Relaxed structures: PdAl

In PdAl, one Pd atom in 16 was replaced by Na, Zr or Hf. All runs used one cell of 32 atoms, in which the atoms and the lattice relaxed.

PdAl (Pm-3m), relaxed in LDA+SOC (our DFT code):
{"group": "Pm-3m", "cell": {"a": 3.017}, "sites": [["Al", "1b", 0.5, 0.5, 0.5], ["Pd", "1a", 0, 0, 0]]}

Na substituting for Pd in PdAl (Pm-3m), 1 in 16, relaxed in r2SCAN (our DFT code):
{"group": "Fm-3m", "cell": {"a": 12.266}, "sites": [["Al", "32f", 0.1241, 0.1241, 0.3759], ["Al", "32f", 0.13, 0.13, 0.13], ["Na", "4a", 0, 0, 0], ["Pd", "4b", 0, 0, 0.5], ["Pd", "8c", 0.25, 0.25, 0.25], ["Pd", "24d", 0, 0.25, 0.25], ["Pd", "24e", 0, 0, 0.2461]]}

Na substituting for Pd in PdAl (Pm-3m), 1 in 16, relaxed in PBEsol (GPAW):
{"group": "Fm-3m", "cell": {"a": 12.248}, "sites": [["Al", "32f", 0.1241, 0.1241, 0.3759], ["Al", "32f", 0.1298, 0.1298, 0.1298], ["Na", "4a", 0, 0, 0], ["Pd", "4b", 0, 0, 0.5], ["Pd", "8c", 0.25, 0.25, 0.25], ["Pd", "24d", 0, 0.25, 0.25], ["Pd", "24e", 0, 0, 0.2466]]}

Na substituting for Pd in PdAl (Pm-3m), 1 in 16, relaxed in LDA+SOC (our DFT code):
{"group": "Fm-3m", "cell": {"a": 12.121}, "sites": [["Al", "32f", 0.1242, 0.1242, 0.3758], ["Al", "32f", 0.1296, 0.1296, 0.1296], ["Na", "4a", 0, 0, 0], ["Pd", "4b", 0, 0, 0.5], ["Pd", "8c", 0.25, 0.25, 0.25], ["Pd", "24d", 0, 0.25, 0.25], ["Pd", "24e", 0, 0, 0.2467]]}

Na substituting for Pd in PdAl (Pm-3m), 1 in 16, relaxed in r2SCAN+SOC (our DFT code):
{"group": "Fm-3m", "cell": {"a": 12.266}, "sites": [["Al", "32f", 0.1241, 0.1241, 0.3759], ["Al", "32f", 0.13, 0.13, 0.13], ["Na", "4a", 0, 0, 0], ["Pd", "4b", 0, 0, 0.5], ["Pd", "8c", 0.25, 0.25, 0.25], ["Pd", "24d", 0, 0.25, 0.25], ["Pd", "24e", 0, 0, 0.2461]]}

Na substituting for Pd in PdAl (Pm-3m), 1 in 16, relaxed in HSE06 (our DFT code):
{"group": "Fm-3m", "cell": {"a": 12.274}, "sites": [["Al", "32f", 0.1241, 0.1241, 0.3759], ["Al", "32f", 0.1302, 0.1302, 0.1302], ["Na", "4a", 0, 0, 0], ["Pd", "4b", 0, 0, 0.5], ["Pd", "8c", 0.25, 0.25, 0.25], ["Pd", "24d", 0, 0.25, 0.25], ["Pd", "24e", 0, 0, 0.2463]]}

Zr substituting for Pd in PdAl (Pm-3m), 1 in 16, relaxed in r2SCAN (our DFT code):
{"group": "Fm-3m", "cell": {"a": 12.302}, "sites": [["Al", "32f", 0.1246, 0.1246, 0.3754], ["Al", "32f", 0.1298, 0.1298, 0.1298], ["Pd", "4b", 0, 0, 0.5], ["Pd", "8c", 0.25, 0.25, 0.25], ["Pd", "24d", 0, 0.25, 0.25], ["Pd", "24e", 0, 0, 0.2521], ["Zr", "4a", 0, 0, 0]]}

Zr substituting for Pd in PdAl (Pm-3m), 1 in 16, relaxed in PBEsol (GPAW):
{"group": "Fm-3m", "cell": {"a": 12.278}, "sites": [["Al", "32f", 0.1247, 0.1247, 0.3753], ["Al", "32f", 0.1294, 0.1294, 0.1294], ["Pd", "4b", 0, 0, 0.5], ["Pd", "8c", 0.25, 0.25, 0.25], ["Pd", "24d", 0, 0.25, 0.25], ["Pd", "24e", 0, 0, 0.252], ["Zr", "4a", 0, 0, 0]]}

Zr substituting for Pd in PdAl (Pm-3m), 1 in 16, relaxed in LDA+SOC (our DFT code):
{"group": "Fm-3m", "cell": {"a": 12.154}, "sites": [["Al", "32f", 0.1248, 0.1248, 0.3752], ["Al", "32f", 0.1293, 0.1293, 0.1293], ["Pd", "4b", 0, 0, 0.5], ["Pd", "8c", 0.25, 0.25, 0.25], ["Pd", "24d", 0, 0.25, 0.25], ["Pd", "24e", 0, 0, 0.253], ["Zr", "4a", 0, 0, 0]]}

Zr substituting for Pd in PdAl (Pm-3m), 1 in 16, relaxed in r2SCAN+SOC (our DFT code):
{"group": "Fm-3m", "cell": {"a": 12.301}, "sites": [["Al", "32f", 0.1247, 0.1247, 0.3753], ["Al", "32f", 0.1297, 0.1297, 0.1297], ["Pd", "4b", 0, 0, 0.5], ["Pd", "8c", 0.25, 0.25, 0.25], ["Pd", "24d", 0, 0.25, 0.25], ["Pd", "24e", 0, 0, 0.2525], ["Zr", "4a", 0, 0, 0]]}

Zr substituting for Pd in PdAl (Pm-3m), 1 in 16, relaxed in HSE06 (our DFT code):
{"group": "Fm-3m", "cell": {"a": 12.308}, "sites": [["Al", "32f", 0.1248, 0.1248, 0.3752], ["Al", "32f", 0.1297, 0.1297, 0.1297], ["Pd", "4b", 0, 0, 0.5], ["Pd", "8c", 0.25, 0.25, 0.25], ["Pd", "24d", 0, 0.25, 0.25], ["Pd", "24e", 0, 0, 0.253], ["Zr", "4a", 0, 0, 0]]}

Hf substituting for Pd in PdAl (Pm-3m), 1 in 16, relaxed in r2SCAN (our DFT code):
{"group": "Fm-3m", "cell": {"a": 12.293}, "sites": [["Al", "32f", 0.1244, 0.1244, 0.3756], ["Al", "32f", 0.1298, 0.1298, 0.1298], ["Hf", "4a", 0, 0, 0], ["Pd", "4b", 0, 0, 0.5], ["Pd", "8c", 0.25, 0.25, 0.25], ["Pd", "24d", 0, 0.25, 0.25], ["Pd", "24e", 0, 0, 0.2497]]}

Hf substituting for Pd in PdAl (Pm-3m), 1 in 16, relaxed in PBEsol (GPAW):
{"group": "Fm-3m", "cell": {"a": 12.273}, "sites": [["Al", "32f", 0.1245, 0.1245, 0.3755], ["Al", "32f", 0.1297, 0.1297, 0.1297], ["Hf", "4a", 0, 0, 0], ["Pd", "4b", 0, 0, 0.5], ["Pd", "8c", 0.25, 0.25, 0.25], ["Pd", "24d", 0, 0.25, 0.25], ["Pd", "24e", 0, 0, 0.2498]]}

Hf substituting for Pd in PdAl (Pm-3m), 1 in 16, relaxed in LDA+SOC (our DFT code):
{"group": "Fm-3m", "cell": {"a": 12.145}, "sites": [["Al", "32f", 0.1245, 0.1245, 0.3755], ["Al", "32f", 0.1293, 0.1293, 0.1293], ["Hf", "4a", 0, 0, 0], ["Pd", "4b", 0, 0, 0.5], ["Pd", "8c", 0.25, 0.25, 0.25], ["Pd", "24d", 0, 0.25, 0.25], ["Pd", "24e", 0, 0, 0.2505]]}

Hf substituting for Pd in PdAl (Pm-3m), 1 in 16, relaxed in r2SCAN+SOC (our DFT code):
{"group": "Fm-3m", "cell": {"a": 12.292}, "sites": [["Al", "32f", 0.1244, 0.1244, 0.3756], ["Al", "32f", 0.1299, 0.1299, 0.1299], ["Hf", "4a", 0, 0, 0], ["Pd", "4b", 0, 0, 0.5], ["Pd", "8c", 0.25, 0.25, 0.25], ["Pd", "24d", 0, 0.25, 0.25], ["Pd", "24e", 0, 0, 0.2492]]}

Hf substituting for Pd in PdAl (Pm-3m), 1 in 16, relaxed in HSE06 (our DFT code):
{"group": "Fm-3m", "cell": {"a": 12.302}, "sites": [["Al", "32f", 0.1247, 0.1247, 0.3753], ["Al", "32f", 0.1299, 0.1299, 0.1299], ["Hf", "4a", 0, 0, 0], ["Pd", "4b", 0, 0, 0.5], ["Pd", "8c", 0.25, 0.25, 0.25], ["Pd", "24d", 0, 0.25, 0.25], ["Pd", "24e", 0, 0, 0.2506]]}

Hf substituting for Pd in PdAl (Pm-3m), 1 in 16, relaxed in HISS (our DFT code):
{"group": "Fm-3m", "cell": {"a": 12.282}, "sites": [["Al", "32f", 0.1246, 0.1246, 0.3754], ["Al", "32f", 0.1301, 0.1301, 0.1301], ["Hf", "4a", 0, 0, 0], ["Pd", "4b", 0, 0, 0.5], ["Pd", "8c", 0.25, 0.25, 0.25], ["Pd", "24d", 0, 0.25, 0.25], ["Pd", "24e", 0, 0, 0.2501]]}
